Tetragonal La12Pb3Al from first principles

This crystal was built from La12In3Al (P4/mmm) by replacing In by Pb.

r2SCAN: meta-GGA DFT (our DFT code), gave the structure
HSE06: hybrid DFT (our DFT code), relaxed for itself
PBEsol: plane-wave DFT (our DFT code), relaxed for itself
PET-MAD-S 1.6: machine-learned potential, relaxed for itself

Computing times, on virtual CPUs of a shared AMD EPYC server
Method | k-points | One run
r2SCAN (our DFT code) | 7×7×2 | 88 s on 2 CPUs
r2SCAN (VASP) | 7×7×2 | not given
PBEsol (our DFT code) | 7×7×2 | 93 s on 1 CPU
r2SCAN+SOC (our DFT code) | 7×7×2 | 2.3 min on 6 CPUs
HSE06 (our DFT code) | 7×7×2 | 2 min on 12 CPUs
PET-MAD-S 1.6 | n/a | under 1 s on 1 CPU
One run is the wall time to compute the 16-atom cell from scratch, at fixed geometry with those k-points, plus any analysis of its bands, orbitals and charges, which differs between methods.

HSE06 tends to make a metal's bands too wide and its moments too large, so a GGA is often nearer to measurement. The density of states is a broadened average over interpolated bands, and can be 20% or more from the value at the Fermi level itself. The k-mesh alone can make changes of about 3% in the density of states, so its trend here is hardly resolved.

Tetragonal, P4/mmm (No. 123), with a = 5.055 Å, c = 20.272 Å
Al 1d (1/2, 1/2, 1/2)
Pb 1c (1/2, 1/2, 0), 2h (1/2, 1/2, 0.2519)
La 1a (0, 0, 0), 1b (0, 0, 1/2), 2g (0, 0, 0.2524), 4i (0, 1/2, 0.1259), 4i (0, 1/2, 0.3790)

Property | r2SCAN | HSE06 | PBEsol | PET-MAD-S 1.6
Formation energy (eV/atom) | −0.427 | −0.401 | −0.366 | −0.405
Volume per atom (Å³) | 32.37 | 32.64 | 30.55 | 32.89
Bulk modulus (GPa) | n/a | n/a | 45 | n/a
Density of states within 0.4 eV of E_F (states/eV per atom) | 1.18 | 1.02 | 1.20 | n/a
Shear modulus (GPa) | n/a | n/a | 24 | n/a
Debye temperature from elasticity (K) | n/a | n/a | 187 | n/a

It has no band gap in r2SCAN, and the states at the Fermi level are mainly La d. It has none in HSE06 either.

At 0 K, PBEsol finds no imaginary vibration at the zone centre, though PET-MAD-S 1.6 finds it unstable, with imaginary vibration at the zone centre (down to 34i cm⁻¹).